Monoclinic Pb4Sn2SeSTe4 from first principles

Pb4Sn2SeSTe4 was modelled from Pb2SnSeTe2 (Imm2; itself made from PbTe by substitution) by replacing 50% of the Se by S in an ordered pattern.

Method
Our DFT code relaxed the cell in HSE06, with our DFT code's soft PAW datasets, plane waves to 420 eV, Gaussian smearing of 0.02 eV. A copy was also relaxed with r2SCAN (our DFT code).

Computing times, on virtual CPUs of a shared AMD EPYC server
Method | k-points | One run
HSE06 (our DFT code) | 4×4×4 | 98 s on 6 CPUs
HSE06 (VASP) | 2×2×2 | not given
r2SCAN (our DFT code) | 4×4×4 | 2.5 min on 1 CPU
r2SCAN+rVV10 (our DFT code) | 4×4×4 | 80 s on 1 CPU
PBE0 (VASP) | 2×2×2 | not given
One run is the wall time to compute the 12-atom cell from scratch, at fixed geometry with those k-points, plus any analysis of its bands, orbitals and charges, which differs between methods. Semilocal runs correct the energies, forces and stresses of HSE06 (VASP) and PBE0 (VASP) for a coarse k-mesh, and a single run's time leaves them out.

Spin-orbit coupling is left out of the properties listed below, though the crystal holds Pb and Te. The formation energy's elemental references include the S8 molecule.

Properties
Property | Method and value
Band gap (eV) | HSE06 gives 0.54, r2SCAN gives 0.43
Formation energy (eV/atom) | HSE06 gives −0.415, r2SCAN gives −0.457
Volume per atom (Å³) | HSE06 gives 31.82, r2SCAN gives 32.05

In HSE06 the gap is direct in this ordered cell; the valence edge is mainly Te p and Sn s. PBE0 typically makes a semiconductor's gap 0.5 eV too wide. The hybrid PBE0 in the program VASP disagrees on the band gap, giving 1.16 eV. Local-orbital PBEsol in the program CP2K disagrees on the band gap, giving 0.00 eV.

Stability
The polar vibrations of monochalcogenides of Ge, Sn or Pb are sensitive to the pseudopotential, the basis and, with a narrow gap or none, the k-mesh. Under one functional, two programs can differ on them by tens of cm⁻¹, and even on whether the cell is stable, so a difference between methods needn't come from the functional. At 0 K, PBEsol in our DFT code finds it unstable, with imaginary vibration at the zone centre (down to 37i cm⁻¹).

Structure
data_Pb4Sn2SeSTe4
_symmetry_space_group_name_H-M 'C2'
_symmetry_Int_Tables_number 5
_cell_length_a 7.74
_cell_length_b 13.548
_cell_length_c 7.739
_cell_angle_alpha 90
_cell_angle_beta 109.78
_cell_angle_gamma 90
loop_
_atom_site_label
_atom_site_fract_x
_atom_site_fract_y
_atom_site_fract_z
S1 0 0.8378 0.5
Se1 0 0.3345 0
Sn1 0.2511 0.173 0.2493
Te1 0 0.0174 0
Te2 0 0.5149 0.5
Te3 0 0.6668 0
Te4 0 0.1686 0.5
Pb1 0.2562 0.4779 0.2568
Pb2 0.2445 0.8291 0.254